Computed properties of B4AlPSb4 (R3m)

This crystal was derived from Ga4AlAsSb4 (R3m; itself made from GaSb by substitution) by replacing As by P, then replacing Ga by B.

How was it computed?
The geometry is from r2SCAN (500 eV cutoff) under symmetry constraints. Values from PBEsol and the machine-learned potential PET-MAD-S 1.6 follow a separate relaxation.

Computing times, on virtual CPUs of a shared AMD EPYC server
Method | k-points | One run
r2SCAN | 9×9×9 | 2.2 min on 1 CPU
PBEsol | 9×9×9 | 81 s on 1 CPU
HSE06 | 9×9×9 | 69 s on 16 CPUs
HISS | 9×9×9 | 89 s on 16 CPUs
PET-MAD-S 1.6 | n/a | under 1 s on 1 CPU
One run is the wall time to compute the 10-atom cell from scratch, at fixed geometry with those k-points, plus any analysis of its bands, orbitals and charges, which differs between methods.

The formation energy's elemental references include orthorhombic P. The density of states is a broadened average over interpolated bands, and can be 20% or more from the value at the Fermi level itself.

Where are the atoms?
data_B4AlPSb4
_symmetry_space_group_name_H-M 'R3m'
_symmetry_Int_Tables_number 160
_cell_length_a 3.703
_cell_length_b 3.703
_cell_length_c 47.054
_cell_angle_alpha 90
_cell_angle_beta 90
_cell_angle_gamma 120
loop_
_atom_site_label
_atom_site_fract_x
_atom_site_fract_y
_atom_site_fract_z
Al1 0 0 0.3998
B1 0 0 0.9933
B2 0 0 0.8106
B3 0 0 0.1975
B4 0 0 0.5955
P1 0 0 0.1561
Sb1 0 0 0.3431
Sb2 0 0 0.7619
Sb3 0 0 0.5473
Sb4 0 0 0.9449

What does the calculation predict?
Property | r2SCAN | PBEsol | PET-MAD-S 1.6
Formation energy (eV/atom) | 0.292 | 0.337 | 0.275
Volume per atom (Å³) | 18.63 | 18.25 | 18.52
Bulk modulus (GPa) | n/a | n/a | 91
Density of states at E_F (states/eV per atom) | 0.13 | 0.19 | n/a
Highest phonon at Γ (cm⁻¹) | 717 | 715 | 721

It has no band gap in r2SCAN. It has none in HSE06 or HISS either.

What is known of its stability?
At 0 K, r2SCAN finds no imaginary vibration at the zone centre. In r2SCAN it is unstable against its elements.